Relaxed structures: Ba2DySbO6

In Ba2DySbO6, a fraction x of the O atoms was replaced by S. Every composition used one cell of 10 atoms with 6 of these sites, and the atoms and the lattice relaxed.

Ba2DySbO6 (Fm-3m), spin-polarized, relaxed in PBEsol (VASP):
{"group": "Fm-3m", "cell": {"a": 8.415}, "sites": [["Ba", "8c", 0.25, 0.25, 0.25], ["Dy", "4a", 0, 0, 0], ["O", "24e", 0, 0, 0.2623], ["Sb", "4b", 0, 0, 0.5]]}

Ba2DySbO6 (Fm-3m), spin-polarized, relaxed in r2SCAN (VASP):
{"group": "Fm-3m", "cell": {"a": 8.447}, "sites": [["Ba", "8c", 0.25, 0.25, 0.25], ["Dy", "4a", 0, 0, 0], ["O", "24e", 0, 0, 0.2639], ["Sb", "4b", 0, 0, 0.5]]}

Ba2DySbO6 (Fm-3m), spin-polarized, relaxed in MS0 (VASP):
{"group": "Fm-3m", "cell": {"a": 8.458}, "sites": [["Ba", "8c", 0.25, 0.25, 0.25], ["Dy", "4a", 0, 0, 0], ["O", "24e", 0, 0, 0.2633], ["Sb", "4b", 0, 0, 0.5]]}

Ba2DySbO6 (Fm-3m), spin-polarized, relaxed in MS1 (VASP):
{"group": "Fm-3m", "cell": {"a": 8.476}, "sites": [["Ba", "8c", 0.25, 0.25, 0.25], ["Dy", "4a", 0, 0, 0], ["O", "24e", 0, 0, 0.2633], ["Sb", "4b", 0, 0, 0.5]]}
